Orthorhombic Hf4RhPd from first principles

The starting structure is a calculated one from the Open Quantum Materials Database.

Our DFT code relaxed the cell in r2SCAN, with our DFT code's soft PAW datasets, plane waves to 500 eV, Gaussian smearing of 0.1 eV. That geometry also served for the hybrid HSE06 (our DFT code). A copy was also relaxed with PBEsol (our DFT code) and the machine-learned potential PET-OMat-S.

Computing times, on virtual CPUs of a shared Intel Xeon server
Method | k-points | One run
r2SCAN (our DFT code) | 9×9×9 | 1.8 min on 2 CPUs
r2SCAN (VASP) | 9×9×9 | not given
PBEsol (our DFT code) | 9×9×9 | 2.1 min on 1 CPU
r2SCAN+SOC (our DFT code) | 9×9×9 | 2.6 min on 4 CPUs
HSE06 (our DFT code) | 9×9×9 | 78 s on 16 CPUs
PET-OMat-S | n/a | under 1 s on 1 CPU
One run is the wall time to compute the 6-atom cell from scratch, at fixed geometry with those k-points, plus any analysis of its bands, orbitals and charges, which differs between methods.

HSE06 tends to make a metal's bands too wide and its moments too large, so a GGA is often nearer to measurement. The density of states is a broadened average over interpolated bands, and can be 20% or more from the value at the Fermi level itself.

The crystal is orthorhombic (Cmmm). Its primitive cell in extended XYZ format, in Å:
6
Lattice="2.3143 -5.3022 0 2.3143 5.3022 0 0 0 4.6248" pbc="T T T"
Rh 0 0 0
Pd 2.314 0 2.312
Hf 2.314 -1.663 0
Hf 2.314 1.663 0
Hf 2.314 -3.651 2.312
Hf 2.314 3.651 2.312

Property | Method and value
Formation energy (eV/atom) | r2SCAN gives −0.579, PBEsol gives −0.561, PET-OMat-S gives −0.573
Volume per atom (Å³) | r2SCAN gives 18.92, PBEsol gives 18.49, PET-OMat-S gives 19.15
Bulk modulus (GPa) | PBEsol gives 155, PET-OMat-S gives 142
Density of states at E_F (states/eV per atom) | r2SCAN gives 0.59, HSE06 gives 0.49, PBEsol gives 0.62
Shear modulus (GPa) | PBEsol gives 66, PET-OMat-S gives 51
Debye temperature from elasticity (K) | PBEsol gives 275, PET-OMat-S gives 245
Highest phonon at Γ (cm⁻¹) | PBEsol gives 175, PET-OMat-S gives 173

It has no band gap in r2SCAN. It has none in HSE06 either.

At 0 K, PBEsol finds no imaginary vibration at the zone centre.